Relaxed structures: Mg2Sc2Au3Zn

In Mg2Sc2Au3Zn, every Au atom was replaced by Cu, Ag or Cd. Each began in the structure of Mg2Sc2Au3Zn, and the atoms and the lattice relaxed within its symmetry.

Mg2Sc2Au3Zn (P-4m2), relaxed in rev-vdW-DF2 (VASP):
{"group": "P-4m2", "cell": {"a": 4.679, "c": 6.628}, "sites": [["Au", "1a", 0, 0, 0], ["Au", "1b", 0.5, 0.5, 0], ["Au", "1c", 0.5, 0.5, 0.5], ["Mg", "2g", 0, 0.5, 0.7498], ["Sc", "2g", 0, 0.5, 0.2497], ["Zn", "1d", 0, 0, 0.5]]}

Mg2Sc2Au3Zn (P-4m2), relaxed in SG4 (VASP):
{"group": "P-4m2", "cell": {"a": 4.648, "c": 6.593}, "sites": [["Au", "1a", 0, 0, 0], ["Au", "1b", 0.5, 0.5, 0], ["Au", "1c", 0.5, 0.5, 0.5], ["Mg", "2g", 0, 0.5, 0.7495], ["Sc", "2g", 0, 0.5, 0.2494], ["Zn", "1d", 0, 0, 0.5]]}

Mg2Sc2Au3Zn (P-4m2), relaxed in r2SCAN+SOC (our DFT code):
{"group": "P-4m2", "cell": {"a": 4.669, "c": 6.619}, "sites": [["Au", "1a", 0, 0, 0], ["Au", "1b", 0.5, 0.5, 0], ["Au", "1c", 0.5, 0.5, 0.5], ["Mg", "2g", 0, 0.5, 0.7493], ["Sc", "2g", 0, 0.5, 0.2489], ["Zn", "1d", 0, 0, 0.5]]}

Mg2Sc2Au3Zn (P-4m2), relaxed in HSE06 (our DFT code):
{"group": "P-4m2", "cell": {"a": 4.712, "c": 6.625}, "sites": [["Au", "1a", 0, 0, 0], ["Au", "1b", 0.5, 0.5, 0], ["Au", "1c", 0.5, 0.5, 0.5], ["Mg", "2g", 0, 0.5, 0.7501], ["Sc", "2g", 0, 0.5, 0.2474], ["Zn", "1d", 0, 0, 0.5]]}

Mg2Sc2Au3Zn (P-4m2), relaxed in HSE12s (our DFT code):
{"group": "P-4m2", "cell": {"a": 4.718, "c": 6.638}, "sites": [["Au", "1a", 0, 0, 0], ["Au", "1b", 0.5, 0.5, 0], ["Au", "1c", 0.5, 0.5, 0.5], ["Mg", "2g", 0, 0.5, 0.7501], ["Sc", "2g", 0, 0.5, 0.2469], ["Zn", "1d", 0, 0, 0.5]]}

Mg2Sc2Au3Zn (P-4m2), relaxed in LDA (SIESTA):
{"group": "P-4m2", "cell": {"a": 4.571, "c": 6.486}, "sites": [["Au", "1a", 0, 0, 0], ["Au", "1b", 0.5, 0.5, 0], ["Au", "1c", 0.5, 0.5, 0.5], ["Mg", "2g", 0, 0.5, 0.7492], ["Sc", "2g", 0, 0.5, 0.2506], ["Zn", "1d", 0, 0, 0.5]]}

Mg2Sc2Cu3Zn (P-4m2), relaxed in PBEsol (our DFT code):
{"group": "P-4m2", "cell": {"a": 4.491, "c": 6.353}, "sites": [["Cu", "1a", 0, 0, 0], ["Cu", "1b", 0.5, 0.5, 0], ["Cu", "1c", 0.5, 0.5, 0.5], ["Mg", "2g", 0, 0.5, 0.7532], ["Sc", "2g", 0, 0.5, 0.2439], ["Zn", "1d", 0, 0, 0.5]]}

Mg2Sc2Cu3Zn (P-4m2), relaxed in rev-vdW-DF2 (VASP):
{"group": "P-4m2", "cell": {"a": 4.524, "c": 6.4}, "sites": [["Cu", "1a", 0, 0, 0], ["Cu", "1b", 0.5, 0.5, 0], ["Cu", "1c", 0.5, 0.5, 0.5], ["Mg", "2g", 0, 0.5, 0.7533], ["Sc", "2g", 0, 0.5, 0.2442], ["Zn", "1d", 0, 0, 0.5]]}

Mg2Sc2Cu3Zn (P-4m2), relaxed in SG4 (VASP):
{"group": "P-4m2", "cell": {"a": 4.503, "c": 6.369}, "sites": [["Cu", "1a", 0, 0, 0], ["Cu", "1b", 0.5, 0.5, 0], ["Cu", "1c", 0.5, 0.5, 0.5], ["Mg", "2g", 0, 0.5, 0.753], ["Sc", "2g", 0, 0.5, 0.244], ["Zn", "1d", 0, 0, 0.5]]}

Mg2Sc2Cu3Zn (P-4m2), relaxed in r2SCAN+SOC (our DFT code):
{"group": "P-4m2", "cell": {"a": 4.52, "c": 6.396}, "sites": [["Cu", "1a", 0, 0, 0], ["Cu", "1b", 0.5, 0.5, 0], ["Cu", "1c", 0.5, 0.5, 0.5], ["Mg", "2g", 0, 0.5, 0.7527], ["Sc", "2g", 0, 0.5, 0.2436], ["Zn", "1d", 0, 0, 0.5]]}

Mg2Sc2Cu3Zn (P-4m2), relaxed in HSE06 (our DFT code):
{"group": "P-4m2", "cell": {"a": 4.573, "c": 6.439}, "sites": [["Cu", "1a", 0, 0, 0], ["Cu", "1b", 0.5, 0.5, 0], ["Cu", "1c", 0.5, 0.5, 0.5], ["Mg", "2g", 0, 0.5, 0.7532], ["Sc", "2g", 0, 0.5, 0.2433], ["Zn", "1d", 0, 0, 0.5]]}

Mg2Sc2Cu3Zn (P-4m2), relaxed in HSE12s (our DFT code):
{"group": "P-4m2", "cell": {"a": 4.59, "c": 6.469}, "sites": [["Cu", "1a", 0, 0, 0], ["Cu", "1b", 0.5, 0.5, 0], ["Cu", "1c", 0.5, 0.5, 0.5], ["Mg", "2g", 0, 0.5, 0.7528], ["Sc", "2g", 0, 0.5, 0.2434], ["Zn", "1d", 0, 0, 0.5]]}

Mg2Sc2Cu3Zn (P-4m2), relaxed in LDA (SIESTA):
{"group": "P-4m2", "cell": {"a": 4.402, "c": 6.226}, "sites": [["Cu", "1a", 0, 0, 0], ["Cu", "1b", 0.5, 0.5, 0], ["Cu", "1c", 0.5, 0.5, 0.5], ["Mg", "2g", 0, 0.5, 0.7536], ["Sc", "2g", 0, 0.5, 0.2442], ["Zn", "1d", 0, 0, 0.5]]}

Mg2Sc2Ag3Zn (P-4m2), relaxed in rev-vdW-DF2 (VASP):
{"group": "P-4m2", "cell": {"a": 4.716, "c": 6.647}, "sites": [["Ag", "1a", 0, 0, 0], ["Ag", "1b", 0.5, 0.5, 0], ["Ag", "1c", 0.5, 0.5, 0.5], ["Mg", "2g", 0, 0.5, 0.7495], ["Sc", "2g", 0, 0.5, 0.2544], ["Zn", "1d", 0, 0, 0.5]]}

Mg2Sc2Ag3Zn (P-4m2), relaxed in SG4 (VASP):
{"group": "P-4m2", "cell": {"a": 4.692, "c": 6.615}, "sites": [["Ag", "1a", 0, 0, 0], ["Ag", "1b", 0.5, 0.5, 0], ["Ag", "1c", 0.5, 0.5, 0.5], ["Mg", "2g", 0, 0.5, 0.7493], ["Sc", "2g", 0, 0.5, 0.254], ["Zn", "1d", 0, 0, 0.5]]}

Mg2Sc2Ag3Zn (P-4m2), relaxed in r2SCAN+SOC (our DFT code):
{"group": "P-4m2", "cell": {"a": 4.72, "c": 6.661}, "sites": [["Ag", "1a", 0, 0, 0], ["Ag", "1b", 0.5, 0.5, 0], ["Ag", "1c", 0.5, 0.5, 0.5], ["Mg", "2g", 0, 0.5, 0.7487], ["Sc", "2g", 0, 0.5, 0.2543], ["Zn", "1d", 0, 0, 0.5]]}

Mg2Sc2Ag3Zn (P-4m2), relaxed in HSE12s (our DFT code):
{"group": "P-4m2", "cell": {"a": 4.767, "c": 6.725}, "sites": [["Ag", "1a", 0, 0, 0], ["Ag", "1b", 0.5, 0.5, 0], ["Ag", "1c", 0.5, 0.5, 0.5], ["Mg", "2g", 0, 0.5, 0.7488], ["Sc", "2g", 0, 0.5, 0.2531], ["Zn", "1d", 0, 0, 0.5]]}

Mg2Sc2Ag3Zn (P-4m2), relaxed in LDA (SIESTA):
{"group": "P-4m2", "cell": {"a": 4.609, "c": 6.481}, "sites": [["Ag", "1a", 0, 0, 0], ["Ag", "1b", 0.5, 0.5, 0], ["Ag", "1c", 0.5, 0.5, 0.5], ["Mg", "2g", 0, 0.5, 0.7492], ["Sc", "2g", 0, 0.5, 0.2543], ["Zn", "1d", 0, 0, 0.5]]}

Mg2Sc2Cd3Zn (P-4m2), relaxed in PBEsol (our DFT code):
{"group": "P-4m2", "cell": {"a": 4.79, "c": 6.825}, "sites": [["Cd", "1a", 0, 0, 0], ["Cd", "1b", 0.5, 0.5, 0], ["Cd", "1c", 0.5, 0.5, 0.5], ["Mg", "2g", 0, 0.5, 0.744], ["Sc", "2g", 0, 0.5, 0.2607], ["Zn", "1d", 0, 0, 0.5]]}

Mg2Sc2Cd3Zn (P-4m2), relaxed in rev-vdW-DF2 (VASP):
{"group": "P-4m2", "cell": {"a": 4.823, "c": 6.875}, "sites": [["Cd", "1a", 0, 0, 0], ["Cd", "1b", 0.5, 0.5, 0], ["Cd", "1c", 0.5, 0.5, 0.5], ["Mg", "2g", 0, 0.5, 0.7439], ["Sc", "2g", 0, 0.5, 0.2608], ["Zn", "1d", 0, 0, 0.5]]}

Mg2Sc2Cd3Zn (P-4m2), relaxed in SG4 (VASP):
{"group": "P-4m2", "cell": {"a": 4.8, "c": 6.841}, "sites": [["Cd", "1a", 0, 0, 0], ["Cd", "1b", 0.5, 0.5, 0], ["Cd", "1c", 0.5, 0.5, 0.5], ["Mg", "2g", 0, 0.5, 0.744], ["Sc", "2g", 0, 0.5, 0.2606], ["Zn", "1d", 0, 0, 0.5]]}

Mg2Sc2Cd3Zn (P-4m2), relaxed in r2SCAN+SOC (our DFT code):
{"group": "P-4m2", "cell": {"a": 4.828, "c": 6.881}, "sites": [["Cd", "1a", 0, 0, 0], ["Cd", "1b", 0.5, 0.5, 0], ["Cd", "1c", 0.5, 0.5, 0.5], ["Mg", "2g", 0, 0.5, 0.7439], ["Sc", "2g", 0, 0.5, 0.261], ["Zn", "1d", 0, 0, 0.5]]}

Mg2Sc2Cd3Zn (P-4m2), relaxed in HSE06 (our DFT code):
{"group": "P-4m2", "cell": {"a": 4.865, "c": 6.908}, "sites": [["Cd", "1a", 0, 0, 0], ["Cd", "1b", 0.5, 0.5, 0], ["Cd", "1c", 0.5, 0.5, 0.5], ["Mg", "2g", 0, 0.5, 0.7441], ["Sc", "2g", 0, 0.5, 0.2602], ["Zn", "1d", 0, 0, 0.5]]}

Mg2Sc2Cd3Zn (P-4m2), relaxed in HSE12s (our DFT code):
{"group": "P-4m2", "cell": {"a": 4.887, "c": 6.904}, "sites": [["Cd", "1a", 0, 0, 0], ["Cd", "1b", 0.5, 0.5, 0], ["Cd", "1c", 0.5, 0.5, 0.5], ["Mg", "2g", 0, 0.5, 0.7443], ["Sc", "2g", 0, 0.5, 0.26], ["Zn", "1d", 0, 0, 0.5]]}

Mg2Sc2Cd3Zn (P-4m2), relaxed in LDA (SIESTA):
{"group": "P-4m2", "cell": {"a": 4.694, "c": 6.681}, "sites": [["Cd", "1a", 0, 0, 0], ["Cd", "1b", 0.5, 0.5, 0], ["Cd", "1c", 0.5, 0.5, 0.5], ["Mg", "2g", 0, 0.5, 0.7443], ["Sc", "2g", 0, 0.5, 0.2612], ["Zn", "1d", 0, 0, 0.5]]}

Mg2Sc2Cu3Zn (P-4m2), held on the lattice of Mg2Sc2Au3Zn, relaxed in r2SCAN (our DFT code):
{"group": "P-4m2", "cell": {"a": 4.676, "c": 6.64}, "sites": [["Cu", "1a", 0, 0, 0], ["Cu", "1b", 0.5, 0.5, 0], ["Cu", "1c", 0.5, 0.5, 0.5], ["Mg", "2g", 0, 0.5, 0.7532], ["Sc", "2g", 0, 0.5, 0.2421], ["Zn", "1d", 0, 0, 0.5]]}

Mg2Sc2Cu3Zn (P-4m2), held on the lattice of Mg2Sc2Au3Zn, relaxed in PBEsol (our DFT code):
{"group": "P-4m2", "cell": {"a": 4.648, "c": 6.592}, "sites": [["Cu", "1a", 0, 0, 0], ["Cu", "1b", 0.5, 0.5, 0], ["Cu", "1c", 0.5, 0.5, 0.5], ["Mg", "2g", 0, 0.5, 0.7537], ["Sc", "2g", 0, 0.5, 0.2423], ["Zn", "1d", 0, 0, 0.5]]}

Mg2Sc2Cu3Zn (P-4m2), held on the lattice of Mg2Sc2Au3Zn, relaxed in rev-vdW-DF2 (VASP):
{"group": "P-4m2", "cell": {"a": 4.679, "c": 6.628}, "sites": [["Cu", "1a", 0, 0, 0], ["Cu", "1b", 0.5, 0.5, 0], ["Cu", "1c", 0.5, 0.5, 0.5], ["Mg", "2g", 0, 0.5, 0.7538], ["Sc", "2g", 0, 0.5, 0.2428], ["Zn", "1d", 0, 0, 0.5]]}

Mg2Sc2Cu3Zn (P-4m2), held on the lattice of Mg2Sc2Au3Zn, relaxed in SG4 (VASP):
{"group": "P-4m2", "cell": {"a": 4.648, "c": 6.593}, "sites": [["Cu", "1a", 0, 0, 0], ["Cu", "1b", 0.5, 0.5, 0], ["Cu", "1c", 0.5, 0.5, 0.5], ["Mg", "2g", 0, 0.5, 0.7535], ["Sc", "2g", 0, 0.5, 0.2427], ["Zn", "1d", 0, 0, 0.5]]}

Mg2Sc2Cu3Zn (P-4m2), held on the lattice of Mg2Sc2Au3Zn, relaxed in r2SCAN+SOC (our DFT code):
{"group": "P-4m2", "cell": {"a": 4.668, "c": 6.62}, "sites": [["Cu", "1a", 0, 0, 0], ["Cu", "1b", 0.5, 0.5, 0], ["Cu", "1c", 0.5, 0.5, 0.5], ["Mg", "2g", 0, 0.5, 0.7531], ["Sc", "2g", 0, 0.5, 0.2422], ["Zn", "1d", 0, 0, 0.5]]}

Mg2Sc2Cu3Zn (P-4m2), held on the lattice of Mg2Sc2Au3Zn, relaxed in HSE06 (our DFT code):
{"group": "P-4m2", "cell": {"a": 4.712, "c": 6.627}, "sites": [["Cu", "1a", 0, 0, 0], ["Cu", "1b", 0.5, 0.5, 0], ["Cu", "1c", 0.5, 0.5, 0.5], ["Mg", "2g", 0, 0.5, 0.7533], ["Sc", "2g", 0, 0.5, 0.2424], ["Zn", "1d", 0, 0, 0.5]]}

Mg2Sc2Cu3Zn (P-4m2), held on the lattice of Mg2Sc2Au3Zn, relaxed in HSE12s (our DFT code):
{"group": "P-4m2", "cell": {"a": 4.717, "c": 6.642}, "sites": [["Cu", "1a", 0, 0, 0], ["Cu", "1b", 0.5, 0.5, 0], ["Cu", "1c", 0.5, 0.5, 0.5], ["Mg", "2g", 0, 0.5, 0.7527], ["Sc", "2g", 0, 0.5, 0.2428], ["Zn", "1d", 0, 0, 0.5]]}

Mg2Sc2Cu3Zn (P-4m2), held on the lattice of Mg2Sc2Au3Zn, relaxed in LDA (SIESTA):
{"group": "P-4m2", "cell": {"a": 4.571, "c": 6.486}, "sites": [["Cu", "1a", 0, 0, 0], ["Cu", "1b", 0.5, 0.5, 0], ["Cu", "1c", 0.5, 0.5, 0.5], ["Mg", "2g", 0, 0.5, 0.7537], ["Sc", "2g", 0, 0.5, 0.2424], ["Zn", "1d", 0, 0, 0.5]]}
